Relaxed structures: Nb2O5

Biaxial strain was applied to Nb2O5 in the (001) plane. Positive strain is tensile. The atoms and the rest of the lattice relaxed, so that the only stress is the imposed one.

Nb2O5 (C2/m), relaxed in HSE06 (our DFT code):
{"group": "C2/m", "cell": {"a": 28.652, "b": 3.785, "c": 17.661, "beta": 125.09}, "sites": [["Nb", "4i", 0.0209, 0, 0.3716], ["Nb", "4i", 0.0614, 0, 0.1016], ["Nb", "4i", 0.0754, 0, 0.9024], ["Nb", "4i", 0.112, 0, 0.6334], ["Nb", "4i", 0.1549, 0, 0.3716], ["Nb", "4i", 0.1585, 0.5, 0.1011], ["Nb", "4i", 0.2078, 0, 0.9021], ["Nb", "4i", 0.2475, 0, 0.6325], ["O", "4i", 0.0148, 0, 0.94], ["O", "4i", 0.0192, 0.5, 0.3536], ["O", "4i", 0.0255, 0, 0.7833], ["O", "4i", 0.0513, 0, 0.6457], ["O", "4i", 0.0663, 0, 0.5006], ["O", "4i", 0.0748, 0.5, 0.089], ["O", "4i", 0.0888, 0.5, 0.945], ["O", "4i", 0.0916, 0, 0.3673], ["O", "4i", 0.1018, 0, 0.2233], ["O", "4i", 0.1233, 0.5, 0.6441], ["O", "4i", 0.13, 0, 0.0745], ["O", "4i", 0.1448, 0, 0.9134], ["O", "4i", 0.1685, 0, 0.7806], ["O", "4i", 0.1691, 0.5, 0.3599], ["O", "4i", 0.188, 0, 0.6379], ["O", "4i", 0.196, 0.5, 0.2236], ["O", "4i", 0.2072, 0, 0.501], ["O", "4i", 0.2149, 0.5, 0.0865], ["O", "4i", 0.2265, 0.5, 0.9386], ["O", "4i", 0.2301, 0, 0.3588]]}

Nb2O5 (C2/m), relaxed in r2SCAN+D3(BJ)-ATM (our DFT code):
{"group": "C2/m", "cell": {"a": 28.704, "b": 3.795, "c": 17.679, "beta": 125.06}, "sites": [["Nb", "4i", 0.0202, 0, 0.3705], ["Nb", "4i", 0.0613, 0, 0.1015], ["Nb", "4i", 0.0749, 0, 0.9023], ["Nb", "4i", 0.1121, 0, 0.6332], ["Nb", "4i", 0.1549, 0, 0.3715], ["Nb", "4i", 0.1583, 0.5, 0.1003], ["Nb", "4i", 0.2079, 0, 0.9021], ["Nb", "4i", 0.2477, 0, 0.6327], ["O", "4i", 0.0151, 0, 0.9406], ["O", "4i", 0.0192, 0.5, 0.3527], ["O", "4i", 0.024, 0, 0.7826], ["O", "4i", 0.0527, 0, 0.6497], ["O", "4i", 0.0645, 0, 0.5004], ["O", "4i", 0.0745, 0.5, 0.0887], ["O", "4i", 0.0885, 0.5, 0.9448], ["O", "4i", 0.0921, 0, 0.3695], ["O", "4i", 0.1018, 0, 0.224], ["O", "4i", 0.1236, 0.5, 0.644], ["O", "4i", 0.1298, 0, 0.0741], ["O", "4i", 0.1445, 0, 0.9128], ["O", "4i", 0.1688, 0.5, 0.3593], ["O", "4i", 0.1693, 0, 0.7802], ["O", "4i", 0.1873, 0, 0.6367], ["O", "4i", 0.1959, 0.5, 0.2235], ["O", "4i", 0.2085, 0, 0.5013], ["O", "4i", 0.2143, 0.5, 0.0846], ["O", "4i", 0.2266, 0.5, 0.9386], ["O", "4i", 0.2298, 0, 0.3578]]}

Nb2O5 (C2/m), relaxed in optB88-vdW (CP2K):
{"group": "C2/m", "cell": {"a": 28.889, "b": 3.82, "c": 17.784, "beta": 125.03}, "sites": [["Nb", "4i", 0.0202, 0, 0.3703], ["Nb", "4i", 0.0611, 0, 0.1016], ["Nb", "4i", 0.075, 0, 0.9026], ["Nb", "4i", 0.112, 0, 0.6333], ["Nb", "4i", 0.155, 0, 0.3716], ["Nb", "4i", 0.1582, 0.5, 0.1005], ["Nb", "4i", 0.208, 0, 0.902], ["Nb", "4i", 0.2475, 0, 0.6326], ["O", "4i", 0.0154, 0, 0.9408], ["O", "4i", 0.0193, 0.5, 0.353], ["O", "4i", 0.0236, 0, 0.7826], ["O", "4i", 0.0532, 0, 0.6517], ["O", "4i", 0.0638, 0, 0.5004], ["O", "4i", 0.0744, 0.5, 0.0885], ["O", "4i", 0.0888, 0.5, 0.9453], ["O", "4i", 0.0924, 0, 0.3706], ["O", "4i", 0.1017, 0, 0.2245], ["O", "4i", 0.1232, 0.5, 0.6438], ["O", "4i", 0.1294, 0, 0.0734], ["O", "4i", 0.1447, 0, 0.9128], ["O", "4i", 0.169, 0.5, 0.3593], ["O", "4i", 0.1697, 0, 0.7797], ["O", "4i", 0.1864, 0, 0.6354], ["O", "4i", 0.1959, 0.5, 0.2241], ["O", "4i", 0.2091, 0, 0.5014], ["O", "4i", 0.2141, 0.5, 0.0841], ["O", "4i", 0.2272, 0.5, 0.9391], ["O", "4i", 0.2299, 0, 0.358]]}

Nb2O5 (C2/m), -1.2% biaxial strain in the (001) plane, relaxed in HSE06 (our DFT code):
{"group": "C2/m", "cell": {"a": 28.309, "b": 3.739, "c": 17.663, "beta": 124.64}, "sites": [["Nb", "4i", 0.0209, 0, 0.373], ["Nb", "4i", 0.0615, 0, 0.104], ["Nb", "4i", 0.074, 0, 0.9008], ["Nb", "4i", 0.1121, 0, 0.6337], ["Nb", "4i", 0.1553, 0, 0.3731], ["Nb", "4i", 0.1586, 0.5, 0.1022], ["Nb", "4i", 0.2075, 0, 0.9008], ["Nb", "4i", 0.2476, 0, 0.6325], ["O", "4i", 0.0156, 0, 0.9412], ["O", "4i", 0.0198, 0.5, 0.3533], ["O", "4i", 0.0237, 0, 0.7826], ["O", "4i", 0.0535, 0, 0.652], ["O", "4i", 0.0633, 0, 0.5012], ["O", "4i", 0.0749, 0.5, 0.0903], ["O", "4i", 0.0887, 0.5, 0.9459], ["O", "4i", 0.0923, 0, 0.3712], ["O", "4i", 0.1006, 0, 0.2249], ["O", "4i", 0.1247, 0.5, 0.6443], ["O", "4i", 0.1299, 0, 0.0766], ["O", "4i", 0.1441, 0, 0.9116], ["O", "4i", 0.1689, 0.5, 0.3593], ["O", "4i", 0.1695, 0, 0.78], ["O", "4i", 0.1867, 0, 0.6355], ["O", "4i", 0.1972, 0.5, 0.2247], ["O", "4i", 0.2082, 0, 0.5015], ["O", "4i", 0.2141, 0.5, 0.0848], ["O", "4i", 0.2269, 0.5, 0.9388], ["O", "4i", 0.2296, 0, 0.3582]]}

Nb2O5 (C2/m), -1.2% biaxial strain in the (001) plane, relaxed in PBEsol (our DFT code):
{"group": "C2/m", "cell": {"a": 28.325, "b": 3.753, "c": 17.647, "beta": 124.65}, "sites": [["Nb", "4i", 0.0201, 0, 0.3714], ["Nb", "4i", 0.0614, 0, 0.1029], ["Nb", "4i", 0.074, 0, 0.9014], ["Nb", "4i", 0.1122, 0, 0.6333], ["Nb", "4i", 0.1553, 0, 0.3723], ["Nb", "4i", 0.1579, 0.5, 0.101], ["Nb", "4i", 0.2081, 0, 0.9013], ["Nb", "4i", 0.2479, 0, 0.6326], ["O", "4i", 0.0161, 0, 0.9422], ["O", "4i", 0.0197, 0.5, 0.3522], ["O", "4i", 0.0228, 0, 0.782], ["O", "4i", 0.0548, 0, 0.6558], ["O", "4i", 0.062, 0, 0.5008], ["O", "4i", 0.0747, 0.5, 0.0897], ["O", "4i", 0.0884, 0.5, 0.946], ["O", "4i", 0.0924, 0, 0.3718], ["O", "4i", 0.1009, 0, 0.2252], ["O", "4i", 0.125, 0.5, 0.6442], ["O", "4i", 0.1294, 0, 0.0755], ["O", "4i", 0.1441, 0, 0.9118], ["O", "4i", 0.1686, 0.5, 0.3583], ["O", "4i", 0.1702, 0, 0.7796], ["O", "4i", 0.1861, 0, 0.6346], ["O", "4i", 0.1973, 0.5, 0.2245], ["O", "4i", 0.2093, 0, 0.5015], ["O", "4i", 0.2135, 0.5, 0.0825], ["O", "4i", 0.2274, 0.5, 0.939], ["O", "4i", 0.229, 0, 0.3568]]}

Nb2O5 (C2/m), -1.2% biaxial strain in the (001) plane, relaxed in r2SCAN (our DFT code):
{"group": "C2/m", "cell": {"a": 28.409, "b": 3.754, "c": 17.704, "beta": 124.65}, "sites": [["Nb", "4i", 0.0203, 0, 0.3722], ["Nb", "4i", 0.0614, 0, 0.1039], ["Nb", "4i", 0.0737, 0, 0.9005], ["Nb", "4i", 0.1119, 0, 0.6334], ["Nb", "4i", 0.1553, 0, 0.373], ["Nb", "4i", 0.1584, 0.5, 0.1016], ["Nb", "4i", 0.2078, 0, 0.9007], ["Nb", "4i", 0.2475, 0, 0.6324], ["O", "4i", 0.0159, 0, 0.9419], ["O", "4i", 0.0198, 0.5, 0.3528], ["O", "4i", 0.0223, 0, 0.782], ["O", "4i", 0.0549, 0, 0.6562], ["O", "4i", 0.0612, 0, 0.501], ["O", "4i", 0.0749, 0.5, 0.0904], ["O", "4i", 0.0884, 0.5, 0.9456], ["O", "4i", 0.093, 0, 0.374], ["O", "4i", 0.1002, 0, 0.2255], ["O", "4i", 0.1246, 0.5, 0.644], ["O", "4i", 0.1297, 0, 0.076], ["O", "4i", 0.1435, 0, 0.9101], ["O", "4i", 0.1685, 0.5, 0.3585], ["O", "4i", 0.1708, 0, 0.7796], ["O", "4i", 0.1854, 0, 0.6328], ["O", "4i", 0.1978, 0.5, 0.2247], ["O", "4i", 0.2096, 0, 0.5016], ["O", "4i", 0.2132, 0.5, 0.0821], ["O", "4i", 0.2272, 0.5, 0.9388], ["O", "4i", 0.2293, 0, 0.3573]]}

Nb2O5 (C2/m), -1.2% biaxial strain in the (001) plane, relaxed in r2SCAN+D3(BJ)-ATM (our DFT code):
{"group": "C2/m", "cell": {"a": 28.361, "b": 3.75, "c": 17.662, "beta": 124.64}, "sites": [["Nb", "4i", 0.02, 0, 0.3719], ["Nb", "4i", 0.0613, 0, 0.1038], ["Nb", "4i", 0.0735, 0, 0.9001], ["Nb", "4i", 0.1116, 0, 0.6331], ["Nb", "4i", 0.1551, 0, 0.3729], ["Nb", "4i", 0.1584, 0.5, 0.1015], ["Nb", "4i", 0.2078, 0, 0.9004], ["Nb", "4i", 0.2474, 0, 0.6321], ["O", "4i", 0.0162, 0, 0.9425], ["O", "4i", 0.0198, 0.5, 0.3526], ["O", "4i", 0.0212, 0, 0.7816], ["O", "4i", 0.0559, 0, 0.6589], ["O", "4i", 0.0597, 0, 0.5008], ["O", "4i", 0.075, 0.5, 0.0906], ["O", "4i", 0.0882, 0.5, 0.9453], ["O", "4i", 0.0936, 0, 0.3761], ["O", "4i", 0.0997, 0, 0.2256], ["O", "4i", 0.1244, 0.5, 0.6434], ["O", "4i", 0.1297, 0, 0.076], ["O", "4i", 0.1429, 0, 0.9085], ["O", "4i", 0.1682, 0.5, 0.3579], ["O", "4i", 0.1716, 0, 0.7793], ["O", "4i", 0.1847, 0, 0.6313], ["O", "4i", 0.1983, 0.5, 0.2248], ["O", "4i", 0.2102, 0, 0.5014], ["O", "4i", 0.2128, 0.5, 0.0808], ["O", "4i", 0.2272, 0.5, 0.9386], ["O", "4i", 0.2293, 0, 0.357]]}

Nb2O5 (C2/m), -2.4% biaxial strain in the (001) plane, relaxed in r2SCAN+D3(BJ)-ATM (our DFT code):
{"group": "C2/m", "cell": {"a": 28.016, "b": 3.704, "c": 17.64, "beta": 124.3}, "sites": [["Nb", "4i", 0.0203, 0, 0.3745], ["Nb", "4i", 0.0611, 0, 0.1063], ["Nb", "4i", 0.0721, 0, 0.8975], ["Nb", "4i", 0.111, 0, 0.6337], ["Nb", "4i", 0.1553, 0, 0.3743], ["Nb", "4i", 0.1589, 0.5, 0.103], ["Nb", "4i", 0.2079, 0, 0.8985], ["Nb", "4i", 0.2464, 0, 0.6309], ["O", "4i", 0.0173, 0, 0.9445], ["O", "4i", 0.0181, 0, 0.7802], ["O", "4i", 0.0205, 0.5, 0.3531], ["O", "4i", 0.055, 0, 0.5018], ["O", "4i", 0.0586, 0, 0.6673], ["O", "4i", 0.076, 0.5, 0.0934], ["O", "4i", 0.088, 0.5, 0.9453], ["O", "4i", 0.0958, 0, 0.3848], ["O", "4i", 0.0973, 0, 0.2274], ["O", "4i", 0.1254, 0.5, 0.6443], ["O", "4i", 0.1298, 0, 0.0786], ["O", "4i", 0.1409, 0, 0.9019], ["O", "4i", 0.1672, 0.5, 0.3556], ["O", "4i", 0.1751, 0, 0.7782], ["O", "4i", 0.1801, 0, 0.6208], ["O", "4i", 0.2027, 0.5, 0.2265], ["O", "4i", 0.2103, 0.5, 0.0748], ["O", "4i", 0.2125, 0, 0.5013], ["O", "4i", 0.2279, 0.5, 0.9384], ["O", "4i", 0.2289, 0, 0.3558]]}

Nb2O5 (C2/m), -3.6% biaxial strain in the (001) plane, relaxed in HSE06 (our DFT code):
{"group": "C2/m", "cell": {"a": 27.621, "b": 3.649, "c": 17.681, "beta": 123.97}, "sites": [["Nb", "4i", 0.0216, 0, 0.3791], ["Nb", "4i", 0.0611, 0, 0.1088], ["Nb", "4i", 0.0715, 0, 0.8959], ["Nb", "4i", 0.1119, 0, 0.636], ["Nb", "4i", 0.1553, 0, 0.3748], ["Nb", "4i", 0.1604, 0.5, 0.1074], ["Nb", "4i", 0.208, 0, 0.8973], ["Nb", "4i", 0.2452, 0, 0.6288], ["O", "4i", 0.0178, 0, 0.9453], ["O", "4i", 0.0179, 0, 0.7803], ["O", "4i", 0.0211, 0.5, 0.3551], ["O", "4i", 0.055, 0, 0.5041], ["O", "4i", 0.0585, 0, 0.6677], ["O", "4i", 0.0767, 0.5, 0.0955], ["O", "4i", 0.0884, 0.5, 0.9458], ["O", "4i", 0.0961, 0, 0.3864], ["O", "4i", 0.0962, 0, 0.2282], ["O", "4i", 0.1283, 0.5, 0.6481], ["O", "4i", 0.1308, 0, 0.0838], ["O", "4i", 0.1406, 0, 0.8993], ["O", "4i", 0.1671, 0.5, 0.3548], ["O", "4i", 0.176, 0, 0.7783], ["O", "4i", 0.1775, 0, 0.6144], ["O", "4i", 0.2062, 0.5, 0.2295], ["O", "4i", 0.2093, 0.5, 0.0739], ["O", "4i", 0.2122, 0, 0.5004], ["O", "4i", 0.2283, 0.5, 0.9385], ["O", "4i", 0.2291, 0, 0.3564]]}

Nb2O5 (C2/m), -3.6% biaxial strain in the (001) plane, relaxed in optB88-vdW (CP2K):
{"group": "C2/m", "cell": {"a": 27.847, "b": 3.682, "c": 17.729, "beta": 124.12}, "sites": [["Nb", "4i", 0.0207, 0, 0.3773], ["Nb", "4i", 0.0606, 0, 0.1086], ["Nb", "4i", 0.0713, 0, 0.895], ["Nb", "4i", 0.1116, 0, 0.6347], ["Nb", "4i", 0.1548, 0, 0.3743], ["Nb", "4i", 0.1611, 0.5, 0.1075], ["Nb", "4i", 0.2085, 0, 0.8962], ["Nb", "4i", 0.2441, 0, 0.6275], ["O", "4i", 0.0149, 0, 0.7785], ["O", "4i", 0.0189, 0, 0.9474], ["O", "4i", 0.0211, 0.5, 0.3527], ["O", "4i", 0.0513, 0, 0.5029], ["O", "4i", 0.0604, 0, 0.672], ["O", "4i", 0.0778, 0.5, 0.0973], ["O", "4i", 0.0879, 0.5, 0.9455], ["O", "4i", 0.0936, 0, 0.2293], ["O", "4i", 0.0992, 0, 0.396], ["O", "4i", 0.1289, 0.5, 0.6473], ["O", "4i", 0.1311, 0, 0.0843], ["O", "4i", 0.1386, 0, 0.8926], ["O", "4i", 0.1664, 0.5, 0.3525], ["O", "4i", 0.1729, 0, 0.6032], ["O", "4i", 0.1797, 0, 0.7767], ["O", "4i", 0.2068, 0.5, 0.0669], ["O", "4i", 0.2107, 0.5, 0.2306], ["O", "4i", 0.2152, 0, 0.4999], ["O", "4i", 0.2288, 0, 0.3541], ["O", "4i", 0.2292, 0.5, 0.9383]]}

Nb2O5 (C2/m), -3.6% biaxial strain in the (001) plane, other dimensions held, relaxed in r2SCAN+D3(BJ)-ATM (our DFT code):
{"group": "C2/m", "cell": {"a": 27.672, "b": 3.658, "c": 17.472, "beta": 124.08}, "sites": [["Nb", "4i", 0.02, 0, 0.3748], ["Nb", "4i", 0.0608, 0, 0.1074], ["Nb", "4i", 0.0713, 0, 0.8953], ["Nb", "4i", 0.1107, 0, 0.6333], ["Nb", "4i", 0.155, 0, 0.3744], ["Nb", "4i", 0.1604, 0.5, 0.105], ["Nb", "4i", 0.2082, 0, 0.8963], ["Nb", "4i", 0.2445, 0, 0.6286], ["O", "4i", 0.0146, 0, 0.7786], ["O", "4i", 0.0185, 0, 0.9471], ["O", "4i", 0.0212, 0.5, 0.3517], ["O", "4i", 0.0512, 0, 0.5019], ["O", "4i", 0.0606, 0, 0.6732], ["O", "4i", 0.0778, 0.5, 0.0969], ["O", "4i", 0.0876, 0.5, 0.9449], ["O", "4i", 0.0942, 0, 0.2287], ["O", "4i", 0.099, 0, 0.3949], ["O", "4i", 0.1277, 0.5, 0.6471], ["O", "4i", 0.1307, 0, 0.0815], ["O", "4i", 0.1385, 0, 0.8936], ["O", "4i", 0.1662, 0.5, 0.3523], ["O", "4i", 0.1741, 0, 0.6065], ["O", "4i", 0.1794, 0, 0.7767], ["O", "4i", 0.2071, 0.5, 0.0665], ["O", "4i", 0.2091, 0.5, 0.2287], ["O", "4i", 0.2153, 0, 0.5004], ["O", "4i", 0.2288, 0.5, 0.9376], ["O", "4i", 0.2289, 0, 0.3538]]}
